Relaxed structures: Mn6AlGaC2

In Mn6AlGaC2, the spins of the Mn atoms were started parallel, alternating in sign from one plane of Mn to the next, or absent. The atoms, the lattice and the sizes of the moments relaxed in each state.

Mn6AlGaC2 (Fm-3m), spins ferromagnetic, relaxed in PBE (GPAW):
{"group": "Fm-3m", "cell": {"a": 7.623}, "sites": [["Al", "4b", 0, 0, 0.5], ["C", "8c", 0.25, 0.25, 0.25], ["Ga", "4a", 0, 0, 0], ["Mn", "24d", 0, 0.25, 0.25]]}

Mn6AlGaC2 (started in Fm-3m), spins alternating (111) planes, relaxed in PBE (GPAW):
{"group": "R-3m", "cell": {"a": 5.325, "c": 13.732}, "sites": [["Al", "3b", 0, 0, 0.5], ["C", "6c", 0, 0, 0.25], ["Ga", "3a", 0, 0, 0], ["Mn", "9d", 0, 0.5, 0.5], ["Mn", "9e", 0, 0.5, 0]]}

Mn6AlGaC2 (Fm-3m), no spin, relaxed in PBE (GPAW):
{"group": "Fm-3m", "cell": {"a": 7.573}, "sites": [["Al", "4b", 0, 0, 0.5], ["C", "8c", 0.25, 0.25, 0.25], ["Ga", "4a", 0, 0, 0], ["Mn", "24d", 0, 0.25, 0.25]]}
